Relaxed structures: Sn3GeSi2

One point defect at a time was put into Sn3GeSi2: Sn vacancy (next to 2 Ge and 2 Si); Sn vacancy (next to 4 Si); O interstitial. The perfect cell has 30 atoms. Its lattice was held, and the atoms relaxed.

Sn3GeSi2 (I-4m2), relaxed in PBEsol:
{"group": "I-4m2", "cell": {"a": 4.275, "c": 18.039}, "sites": [["Ge", "2d", 0, 0.5, 0.75], ["Si", "4f", 0, 0.5, 0.0825], ["Sn", "2b", 0, 0, 0.5], ["Sn", "4e", 0, 0, 0.1647]]}

A neutral Sn vacancy (next to 2 Ge and 2 Si) in Sn3GeSi2 (I-4m2), 30-atom cell, relaxed in PBEsol:
29
Lattice="8.5496 -4.2748 0 -4.2748 -8.5496 0 -2.1374 6.4122 -9.0193" pbc="T T T"
Si 2.137 0 -7.56
Si -2.162 -4.318 -7.54
Si 2.162 -4.232 -7.54
Si -2.084 -0.059 -7.514
Si -2.19 4.334 -7.514
Sn -2.137 2.137 -6.077
Sn 2.046 -6.331 -5.951
Sn -2.046 -2.219 -5.951
Sn 2.02 -2.138 -5.989
Sn 2.255 2.138 -5.989
Ge 4.275 -6.412 -4.497
Ge 4.258 -2.037 -4.537
Ge 0.017 2.037 -4.537
Ge -0.062 -5.791 -4.136
Ge 0.062 -2.758 -4.136
Sn 4.366 -8.604 -2.95
Sn 0.013 -8.361 -3.013
Sn 4.184 -4.22 -2.95
Sn -0.013 -0.188 -3.013
Si -1.813 -4.368 -1.765
Si 1.813 -4.182 -1.765
Si -2.137 -8.55 -1.503
Si 2.17 -8.525 -1.504
Si 6.38 -4.299 -1.504
Sn 6.436 -6.54 -0.111
Sn -2.086 -6.385 -0.051
Sn 2.113 -6.285 -0.111
Sn 2.086 -2.164 -0.051
Sn 2.137 -10.687 -0.011

A neutral Sn vacancy (next to 4 Si) in Sn3GeSi2 (I-4m2), 30-atom cell, spin-polarized, relaxed in PBEsol:
29
Lattice="8.5496 -4.2748 0 -4.2748 -8.5496 0 -2.1374 6.4122 -9.0193" pbc="T T T"
Si 4.245 -0.054 -9.005
Sn -4.282 0.093 -9.012
Si -2.118 -4.259 -7.682
Si 2.292 0.041 -7.654
Si -2.321 4.366 -7.686
Si 2.05 -4.2 -7.601
Si -2.098 0.084 -7.564
Sn 2.082 -6.337 -6.104
Sn -2.085 -2.112 -6.134
Sn 2.147 2.18 -6.128
Sn -2.178 2.256 -6.098
Sn 2.099 -2.06 -6.047
Ge 4.305 -6.315 -4.598
Ge -0.039 -6.287 -4.517
Ge 4.271 -2.111 -4.496
Ge -0.021 2.233 -4.544
Ge -0.058 -1.935 -4.442
Sn -0.074 -8.46 -3.015
Sn 4.292 -8.424 -3.016
Sn 0.008 -4.139 -2.96
Sn 4.548 -4.238 -2.878
Sn -0.367 0.214 -2.787
Si 2.237 -4.197 -1.552
Si 2.111 -8.497 -1.542
Si -2.275 -8.439 -1.544
Si -2.144 -4.087 -1.405
Sn 2.162 -10.816 -0.295
Sn 2.066 -2.052 -0.056
Sn 2.193 -6.345 -0.046

A neutral O interstitial in Sn3GeSi2 (I-4m2), 30-atom cell, relaxed in PBEsol:
31
Lattice="8.5496 -4.2748 0 -4.2748 -8.5496 0 -2.1374 6.4122 -9.0193" pbc="T T T"
Sn 4.265 0.006 -8.962
Sn 0.033 0.056 -9.008
Si -2.181 -4.078 -7.757
Si 2.157 -4.351 -7.551
Si -2.116 0.017 -7.555
Si -2.096 4.276 -7.575
Si 2.137 -0.205 -7.49
O 1.787 3.01 -7.141
Sn 2.173 -6.456 -6.068
Sn -2.107 -2.106 -6.08
Sn -2.109 2.153 -6.1
Sn 2.152 -2.294 -6.008
Sn 2.129 1.653 -5.715
Ge 0.09 -6.401 -4.467
Ge 4.313 -6.386 -4.536
Ge -0.002 -2.153 -4.498
Ge 4.322 -2.132 -4.525
Ge -0.092 2.11 -4.426
Sn 0.045 -8.551 -2.967
Sn 4.308 -8.512 -2.991
Sn 4.287 -4.263 -2.976
Sn 0 -4.264 -2.933
Sn -0.104 -0.025 -2.946
Si -2.174 -8.434 -1.613
Si 2.189 -8.481 -1.504
Si -2.139 -4.243 -1.466
Si 2.16 -4.216 -1.488
Si 6.365 -4.272 -1.421
Sn 2.091 -1.982 -0.153
Sn 2.188 -10.612 -0.041
Sn -2.123 -6.392 -0.011
